Relaxed structures: WMoO6

In a sheet of WMoO6, every O atom was replaced by S or Se. Each began in the structure of WMoO6, and the atoms and the in-plane lattice relaxed within its symmetry.

A sheet of WMoO6, relaxed in PBEsol (VASP):
8
Lattice="3.7585 0 0 0 3.7349 0 0 0 19.3549" pbc="T T F"
O 0 1.867 6.506
Mo 0 1.867 8.175
O 1.879 1.867 8.449
O 0 0 8.694
O 0 1.867 10.645
O 1.879 0 10.864
W 0 0 11.158
O 0 0 12.856

A sheet of WMoS6, relaxed in PBEsol (VASP):
8
Lattice="4.4721 0 0 0 4.6214 0 0 0 20.8279" pbc="T T F"
S 0 2.311 6.721
Mo 0 2.311 8.822
S 0 0 9.269
S 2.236 2.311 9.705
S 2.236 0 11.091
S 0 2.311 11.546
W 0 0 11.967
S 0 0 14.084

A sheet of WMoSe6, relaxed in PBEsol (VASP):
8
Lattice="4.7779 0 0 0 4.8671 0 0 0 21.3056" pbc="T T F"
Se 0 2.434 6.77
Mo 0 2.434 9.004
Se 0 0 9.487
Se 2.389 2.434 9.921
Se 2.389 0 11.352
Se 0 2.434 11.799
W 0 0 12.265
Se 0 0 14.512
